Relaxed structures: V6AlGe

In V6AlGe, one Ge atom in 4 was replaced by Ga, As or Pb. All runs used one cell of 32 atoms, in which the atoms and the lattice relaxed.

V6AlGe (Pm-3), spin-polarized, relaxed in r2SCAN:
{"group": "Pm-3", "cell": {"a": 4.759}, "sites": [["Al", "1a", 0, 0, 0], ["Ge", "1b", 0.5, 0.5, 0.5], ["V", "6g", 0, 0.2506, 0.5]]}

V6AlGe (Pm-3), spin-polarized, relaxed in r2SCAN+rVV10:
{"group": "Pm-3", "cell": {"a": 4.748}, "sites": [["Al", "1a", 0, 0, 0], ["Ge", "1b", 0.5, 0.5, 0.5], ["V", "6g", 0, 0.2502, 0.5]]}

V6AlGe (Pm-3), spin-polarized, relaxed in HISS:
{"group": "Pm-3", "cell": {"a": 4.719}, "sites": [["Al", "1a", 0, 0, 0], ["Ge", "1b", 0.5, 0.5, 0.5], ["V", "6g", 0, 0.2508, 0.5]]}

V6AlGe (Pm-3), spin-polarized, relaxed in HSE06:
{"group": "Pm-3", "cell": {"a": 4.732}, "sites": [["Al", "1a", 0, 0, 0], ["Ge", "1b", 0.5, 0.5, 0.5], ["V", "6g", 0, 0.2468, 0.5]]}

Ga substituting for Ge in V6AlGe (Pm-3), 1 in 4, spin-polarized, relaxed in r2SCAN:
{"group": "Im-3", "cell": {"a": 9.525}, "sites": [["Al", "8c", 0.25, 0.25, 0.25], ["Ga", "2a", 0, 0, 0], ["Ge", "6b", 0, 0, 0.5], ["V", "24g", 0, 0.2497, 0.3742], ["V", "24g", 0, 0.2517, 0.1252]]}

Ga substituting for Ge in V6AlGe (Pm-3), 1 in 4, spin-polarized, relaxed in PBEsol:
{"group": "Im-3", "cell": {"a": 9.46}, "sites": [["Al", "8c", 0.25, 0.25, 0.25], ["Ga", "2a", 0, 0, 0], ["Ge", "6b", 0, 0, 0.5], ["V", "24g", 0, 0.2497, 0.3744], ["V", "24g", 0, 0.2523, 0.1236]]}

Ga substituting for Ge in V6AlGe (Pm-3), 1 in 4, spin-polarized, relaxed in r2SCAN+rVV10:
{"group": "Im-3", "cell": {"a": 9.502}, "sites": [["Al", "8c", 0.25, 0.25, 0.25], ["Ga", "2a", 0, 0, 0], ["Ge", "6b", 0, 0, 0.5], ["V", "24g", 0, 0.2497, 0.3743], ["V", "24g", 0, 0.2516, 0.1251]]}

As substituting for Ge in V6AlGe (Pm-3), 1 in 4, spin-polarized, relaxed in r2SCAN:
{"group": "Im-3", "cell": {"a": 9.512}, "sites": [["Al", "8c", 0.25, 0.25, 0.25], ["As", "2a", 0, 0, 0], ["Ge", "6b", 0, 0, 0.5], ["V", "24g", 0, 0.249, 0.1248], ["V", "24g", 0, 0.2503, 0.3757]]}

As substituting for Ge in V6AlGe (Pm-3), 1 in 4, spin-polarized, relaxed in PBEsol:
{"group": "Im-3", "cell": {"a": 9.449}, "sites": [["Al", "8c", 0.25, 0.25, 0.25], ["As", "2a", 0, 0, 0], ["Ge", "6b", 0, 0, 0.5], ["V", "24g", 0, 0.2485, 0.1242], ["V", "24g", 0, 0.2502, 0.3771]]}

As substituting for Ge in V6AlGe (Pm-3), 1 in 4, spin-polarized, relaxed in r2SCAN+rVV10:
{"group": "Im-3", "cell": {"a": 9.49}, "sites": [["Al", "8c", 0.25, 0.25, 0.25], ["As", "2a", 0, 0, 0], ["Ge", "6b", 0, 0, 0.5], ["V", "24g", 0, 0.2491, 0.1248], ["V", "24g", 0, 0.2503, 0.3757]]}

As substituting for Ge in V6AlGe (Pm-3), 1 in 4, spin-polarized, relaxed in HSE06 (doubtful):
{"group": "Im-3", "cell": {"a": 9.505}, "sites": [["Al", "8c", 0.25, 0.25, 0.25], ["As", "2a", 0, 0, 0], ["Ge", "6b", 0, 0, 0.5], ["V", "24g", 0, 0.2467, 0.1242], ["V", "24g", 0, 0.2511, 0.3708]]}

Pb substituting for Ge in V6AlGe (Pm-3), 1 in 4, spin-polarized, relaxed in r2SCAN:
{"group": "Im-3", "cell": {"a": 9.591}, "sites": [["Al", "8c", 0.25, 0.25, 0.25], ["Ge", "6b", 0, 0, 0.5], ["Pb", "2a", 0, 0, 0], ["V", "24g", 0, 0.2491, 0.3749], ["V", "24g", 0, 0.2605, 0.1288]]}

Pb substituting for Ge in V6AlGe (Pm-3), 1 in 4, spin-polarized, relaxed in PBEsol:
{"group": "Im-3", "cell": {"a": 9.526}, "sites": [["Al", "8c", 0.25, 0.25, 0.25], ["Ge", "6b", 0, 0, 0.5], ["Pb", "2a", 0, 0, 0], ["V", "24g", 0, 0.2483, 0.3748], ["V", "24g", 0, 0.2625, 0.1268]]}

Pb substituting for Ge in V6AlGe (Pm-3), 1 in 4, spin-polarized, relaxed in r2SCAN+rVV10:
{"group": "Im-3", "cell": {"a": 9.566}, "sites": [["Al", "8c", 0.25, 0.25, 0.25], ["Ge", "6b", 0, 0, 0.5], ["Pb", "2a", 0, 0, 0], ["V", "24g", 0, 0.2491, 0.3749], ["V", "24g", 0, 0.2604, 0.1286]]}
